Relaxed structures: NaZnAs

In NaZnAs, a fraction x of the Zn atoms was replaced by Hg. Every composition used one cell of 12 atoms with 4 of these sites, and the atoms and the lattice relaxed.

NaZnAs (P4/nmm), relaxed in PBE (VASP):
{"group": "P4/nmm", "origin": 2, "cell": {"a": 4.19, "c": 7.139}, "sites": [["As", "2c", 0.25, 0.25, 0.7819], ["Na", "2c", 0.25, 0.25, 0.3511], ["Zn", "2a", 0.25, 0.75, 0]]}

Na4Zn3HgAs4 (I-42m), relaxed in PBEsol (our DFT code):
{"group": "I-42m", "cell": {"a": 5.921, "c": 14.24}, "sites": [["As", "8i", 0.2347, 0.2347, 0.3882], ["Hg", "2a", 0, 0, 0], ["Na", "8i", 0.24, 0.24, 0.1753], ["Zn", "2b", 0, 0, 0.5], ["Zn", "4c", 0, 0.5, 0]]}

Na2ZnHgAs2 (P-4m2), relaxed in r2SCAN (our DFT code):
{"group": "P-4m2", "cell": {"a": 4.293, "c": 7.185}, "sites": [["As", "2g", 0, 0.5, 0.7685], ["Hg", "1b", 0.5, 0.5, 0], ["Na", "2g", 0, 0.5, 0.3473], ["Zn", "1a", 0, 0, 0]]}

Na2ZnHgAs2 (P-4m2), relaxed in PBEsol (our DFT code):
{"group": "P-4m2", "cell": {"a": 4.266, "c": 7.176}, "sites": [["As", "2g", 0, 0.5, 0.7689], ["Hg", "1b", 0.5, 0.5, 0], ["Na", "2g", 0, 0.5, 0.3474], ["Zn", "1a", 0, 0, 0]]}

Na2ZnHgAs2 (P-4m2), relaxed in PBE (VASP):
{"group": "P-4m2", "cell": {"a": 4.35, "c": 7.264}, "sites": [["As", "2g", 0, 0.5, 0.7679], ["Hg", "1b", 0.5, 0.5, 0], ["Na", "2g", 0, 0.5, 0.3473], ["Zn", "1a", 0, 0, 0]]}

Na4ZnHg3As4 (I-42m), relaxed in PBEsol (our DFT code):
{"group": "I-42m", "cell": {"a": 6.154, "c": 14.333}, "sites": [["As", "8i", 0.2321, 0.2321, 0.6174], ["Hg", "2a", 0, 0, 0], ["Hg", "4c", 0, 0.5, 0], ["Na", "8i", 0.2383, 0.2383, 0.8271], ["Zn", "2b", 0, 0, 0.5]]}

NaHgAs (P4/nmm), relaxed in r2SCAN (our DFT code):
{"group": "P4/nmm", "origin": 2, "cell": {"a": 4.466, "c": 7.205}, "sites": [["As", "2c", 0.25, 0.25, 0.2414], ["Hg", "2a", 0.25, 0.75, 0], ["Na", "2c", 0.25, 0.25, 0.6583]]}

NaHgAs (P4/nmm), relaxed in PBEsol (our DFT code):
{"group": "P4/nmm", "origin": 2, "cell": {"a": 4.43, "c": 7.188}, "sites": [["As", "2c", 0.25, 0.25, 0.7596], ["Hg", "2a", 0.25, 0.75, 0], ["Na", "2c", 0.25, 0.25, 0.3421]]}
